Relaxed structures: Hf4WN4

Biaxial strain was applied to Hf4WN4 in the (100) plane. Positive strain is tensile. Indices refer to the conventional cell of the ordered crystal (I4/m). The atoms and the rest of the lattice relaxed, so that the only stress is the imposed one.

Hf4WN4 (I4/m), +1.2% biaxial strain in the (100) plane, relaxed in r2SCAN (VASP):
{"group": "C2/m", "cell": {"a": 9.875, "b": 4.564, "c": 6.922, "beta": 134.38}, "sites": [["Hf", "4i", 0.0991, 0.5, 0.3939], ["Hf", "4i", 0.2005, 0, 0.8015], ["N", "4i", 0.1001, 0, 0.4039], ["N", "4i", 0.1948, 0.5, 0.7934], ["W", "2a", 0, 0, 0]]}

Hf4WN4 (I4/m), +1.2% biaxial strain in the (100) plane, relaxed in PBEsol (VASP):
{"group": "C2/m", "cell": {"a": 9.812, "b": 4.546, "c": 6.884, "beta": 134.35}, "sites": [["Hf", "4i", 0.0991, 0.5, 0.396], ["Hf", "4i", 0.1994, 0, 0.7999], ["N", "4i", 0.0989, 0, 0.3993], ["N", "4i", 0.1986, 0.5, 0.7965], ["W", "2a", 0, 0, 0]]}

Hf4WN4 (I4/m), +2.4% biaxial strain in the (100) plane, relaxed in r2SCAN (VASP):
{"group": "C2/m", "cell": {"a": 9.891, "b": 4.618, "c": 6.872, "beta": 133.78}, "sites": [["Hf", "4i", 0.099, 0.5, 0.3921], ["Hf", "4i", 0.1974, 0, 0.8003], ["N", "4i", 0.1014, 0, 0.4052], ["N", "4i", 0.1934, 0.5, 0.7916], ["W", "2a", 0, 0, 0]]}

Hf4WN4 (I4/m), +2.4% biaxial strain in the (100) plane, relaxed in PBEsol (VASP):
{"group": "C2/m", "cell": {"a": 9.826, "b": 4.6, "c": 6.838, "beta": 133.74}, "sites": [["Hf", "4i", 0.0991, 0.5, 0.3947], ["Hf", "4i", 0.1967, 0, 0.7988], ["N", "4i", 0.1, 0, 0.4003], ["N", "4i", 0.1977, 0.5, 0.7953], ["W", "2a", 0, 0, 0]]}

Hf4WN4 (I4/m), +3.6% biaxial strain in the (100) plane, relaxed in r2SCAN (VASP):
{"group": "C2/m", "cell": {"a": 9.911, "b": 4.673, "c": 6.824, "beta": 133.2}, "sites": [["Hf", "4i", 0.0991, 0.5, 0.3905], ["Hf", "4i", 0.1941, 0, 0.7993], ["N", "4i", 0.1028, 0, 0.4067], ["N", "4i", 0.1918, 0.5, 0.7896], ["W", "2a", 0, 0, 0]]}

Hf4WN4 (I4/m), +3.6% biaxial strain in the (100) plane, relaxed in PBEsol (VASP):
{"group": "C2/m", "cell": {"a": 9.847, "b": 4.653, "c": 6.794, "beta": 133.16}, "sites": [["Hf", "4i", 0.0994, 0.5, 0.3937], ["Hf", "4i", 0.1939, 0, 0.7979], ["N", "4i", 0.101, 0, 0.4014], ["N", "4i", 0.1965, 0.5, 0.7938], ["W", "2a", 0, 0, 0]]}

Hf4WN4 (I4/m), +3.6% biaxial strain in the (100) plane, other dimensions held, relaxed in r2SCAN (VASP):
{"group": "C2/m", "cell": {"a": 10.041, "b": 4.673, "c": 6.974, "beta": 133.99}, "sites": [["Hf", "4i", 0.1008, 0.5, 0.3957], ["Hf", "4i", 0.1963, 0, 0.8004], ["N", "4i", 0.1021, 0, 0.407], ["N", "4i", 0.1922, 0.5, 0.7916], ["W", "2a", 0, 0, 0]]}

Hf4WN4 (I4/m), +3.6% biaxial strain in the (100) plane, other dimensions held, relaxed in PBEsol (VASP):
{"group": "C2/m", "cell": {"a": 9.983, "b": 4.653, "c": 6.933, "beta": 133.99}, "sites": [["Hf", "4i", 0.1009, 0.5, 0.3981], ["Hf", "4i", 0.1952, 0, 0.7986], ["N", "4i", 0.1005, 0, 0.4014], ["N", "4i", 0.1969, 0.5, 0.7954], ["W", "2a", 0, 0, 0]]}
